Relaxed structures: SrCd2PSb

Films of SrCd2PSb with (11-20) faces were cut to different thicknesses. Each has the bulk's composition, and bare surfaces. Indices refer to the conventional cell of the ordered crystal (P3m1). The in-plane lattice was held at the bulk's, and all atoms relaxed.

The (11-20) surface of SrCd2PSb (P3m1), 4.5 Å film, relaxed in PBEsol (VASP):
10
Lattice="7.4825 0 0 0 7.8113 0 0 0 15.2549" pbc="T T F"
Sb 1.892 3.916 6.041
Cd 4.719 4.111 6.677
P 5.563 6.55 6.667
Sr 7.398 1.165 6.786
Cd 2.876 6.39 6.986
Cd 2.876 2.485 8.269
Sr 7.398 5.071 8.469
Cd 4.719 0.205 8.578
P 5.563 2.645 8.588
Sb 1.892 0.01 9.214

The (11-20) surface of SrCd2PSb (P3m1), 6.8 Å film, relaxed in PBEsol (VASP):
15
Lattice="7.4825 0 0 0 7.8113 0 0 0 17.5099" pbc="T T F"
Sb 2.015 3.808 6.104
Sr 7.24 1.201 6.541
P 5.543 6.497 6.548
Cd 2.962 6.403 6.649
Cd 4.708 4.055 6.962
Sb 1.864 0.145 8.755
P 5.788 2.521 8.755
Cd 2.434 2.892 8.755
Sr 7.408 5.249 8.755
Cd 4.911 7.757 8.755
Cd 4.708 4.055 10.548
Cd 2.962 6.403 10.861
Sr 7.24 1.201 10.968
P 5.543 6.497 10.962
Sb 2.015 3.808 11.406

The (11-20) surface of SrCd2PSb (P3m1), 9.0 Å film, relaxed in PBEsol (VASP):
20
Lattice="7.4825 0 0 0 7.8113 0 0 0 19.7648" pbc="T T F"
Sb 2 3.798 6.061
Sr 7.248 1.239 6.642
P 5.501 6.556 6.633
Cd 2.914 6.385 6.682
Cd 4.723 4.086 6.854
Cd 2.77 2.695 8.594
Sr 7.397 5.188 8.589
Sb 1.846 0.06 8.782
P 5.641 2.562 8.761
Cd 4.854 7.789 8.848
Cd 4.854 3.884 10.917
Sb 1.846 3.966 10.983
P 5.641 6.468 11.004
Sr 7.397 1.282 11.176
Cd 2.77 6.601 11.171
Cd 4.723 0.18 12.91
Cd 2.914 2.479 13.083
P 5.501 2.65 13.131
Sr 7.248 5.145 13.123
Sb 2 7.704 13.704
